Relaxed structures: In2PSb

In In2PSb, every In atom was replaced by Al or Ga. Each began in the structure of In2PSb, and the atoms and the lattice relaxed within its symmetry.

In2PSb (P3m1), relaxed in PBEsol (VASP):
{"group": "P3m1", "cell": {"a": 4.368, "c": 7.22}, "sites": [["In", "1b", "1/3", "2/3", 0.0233], ["In", "1c", "2/3", "1/3", 0.4794], ["P", "1b", "1/3", "2/3", 0.3769], ["Sb", "1c", "2/3", "1/3", 0.8704]]}

Ga2PSb (P3m1), held on the lattice of In2PSb, relaxed in PBEsol (VASP):
{"group": "P3m1", "cell": {"a": 4.368, "c": 7.22}, "sites": [["Ga", "1b", "1/3", "2/3", 0.023], ["Ga", "1c", "2/3", "1/3", 0.479], ["P", "1b", "1/3", "2/3", 0.3701], ["Sb", "1c", "2/3", "1/3", 0.878]]}
